Computed properties of Pt3C (R-3c)

Pt3C was modelled from Ni3C (R-3c) by replacing Ni by Pt.

How was it computed?
Our DFT code relaxed the cell in r2SCAN, with our DFT code's soft PAW datasets, plane waves to 500 eV, Gaussian smearing of 0.1 eV. A copy was also relaxed with the hybrid HSE06 (our DFT code), the machine-learned potential MACE-MPA-0 and MS-B86bl (VASP).

Computing times, on virtual CPUs of a shared AMD EPYC server
Method | k-points | One run
r2SCAN (our DFT code) | 10×10×10 | 57 s on 1 CPU
r2SCAN (GPAW) | 10×10×10 | not given
MS-B86bl (VASP) | 10×10×10 | not given
r2SCAN+rVV10 (our DFT code) | 10×10×10 | 49 s on 1 CPU
HSE06 (our DFT code) | 8×8×8 | 41 s on 8 CPUs
MACE-MPA-0 | n/a | under 1 s on 1 CPU
One run is the wall time to compute the 8-atom cell from scratch, at fixed geometry with those k-points, plus any analysis of its bands, orbitals and charges, which differs between methods.

The formation energy's elemental references include diamond-cubic C. HSE06 tends to make a metal's bands too wide and its moments too large, so a GGA is often nearer to measurement. MS-B86bl is a meta-GGA “made simple”, meant for molecules on metals. The density of states is a broadened average over interpolated bands, and can be 20% or more from the value at the Fermi level itself.

What does the calculation predict?
Formation energy (eV/atom): r2SCAN gives 0.362, HSE06 gives 0.296, MACE-MPA-0 gives 0.406, MS-B86bl gives 0.440
Volume per atom (Å³): r2SCAN gives 13.48, HSE06 gives 13.34, MACE-MPA-0 gives 13.84, MS-B86bl gives 13.22
Density of states within 0.4 eV of E_F (states/eV per atom): r2SCAN gives 0.45, HSE06 gives 0.35, MS-B86bl gives 0.47

It has no band gap in r2SCAN, and the states at the Fermi level are mainly Pt d. It has none in HSE06 either.

What is known of its stability?
At 0 K, PBEsol in our DFT code finds almost no stiffness against one strain, though HSE06 finds no imaginary vibration at the zone centre. In r2SCAN it is unstable against its elements.

Where are the atoms?
The crystal is trigonal (R-3c). Its primitive cell in POSCAR format:
Pt3C
1.0
2.5965 1.4991 4.6173
-2.5965 1.4991 4.6173
0 -2.9982 4.6173
C Pt
2 6
Direct
0.5 0.5 0.5
0 0 0
0.0729 0.4271 0.75
0.9271 0.5729 0.25
0.75 0.0729 0.4271
0.25 0.9271 0.5729
0.4271 0.75 0.0729
0.5729 0.25 0.9271